Ga6AlN3Sb4 (Imm2)

This crystal was modelled from Ga6AlP3As4 (Imm2; itself made from GaAs by substitution) by replacing P by N, then replacing As by Sb.

VASP relaxed the cell in r2SCAN, with PBE PAW potentials (N, Al, Ga_d, Sb), a 520 eV cutoff, Gaussian smearing of 0.02 eV. A copy was also relaxed with the machine-learned potential PET-OMAD-S.

Computing times, on virtual CPUs of a shared Intel Xeon server
Method | k-points | One run
r2SCAN (VASP) | 8×8×8 | 6.1 min on 16 CPUs
PET-OMAD-S | n/a | under 1 s on 1 CPU
One run is the wall time to compute the 14-atom cell from scratch, at fixed geometry with those k-points, plus any analysis of its bands, orbitals and charges, which differs between methods.

A machine-learned potential finds that this structure, once disturbed, distorts and gains at least 151 meV per atom.

The crystal is orthorhombic (Imm2). Its primitive cell in extended XYZ format, in Å:
14
Lattice="-3.725 0 0 0 0 -3.9447 -1.8625 -19.2171 1.9724" pbc="T T T"
Al -1.862 -2.518 -1.972
N -3.725 -10.399 -1.972
N -1.862 -11.998 0
N -1.862 -17.365 0
Ga -1.862 -18.203 -1.972
Ga -3.725 -5.984 0
Ga -1.862 -9.433 -1.972
Ga -3.725 -11.187 0
Ga -1.862 -12.9 -1.972
Ga -3.725 -16.426 0
Sb -3.725 -4.356 -1.972
Sb -1.862 -7.747 0
Sb -3.725 -14.736 -1.972
Sb -1.862 -0.876 0

Al has 4 Sb at 2.57 to 2.62 Å.

At 0 K, PET-OMAD-S finds it unstable, with imaginary vibration in a supercell of 56 atoms (down to 31i cm⁻¹). In r2SCAN it is unstable against its elements.

Formation energy (eV/atom): r2SCAN gives 0.062, PET-OMAD-S gives 0.070
Volume per atom (Å³): r2SCAN gives 20.17, PET-OMAD-S gives 19.83
Bulk modulus (GPa): PET-OMAD-S gives 81

It has no band gap in r2SCAN.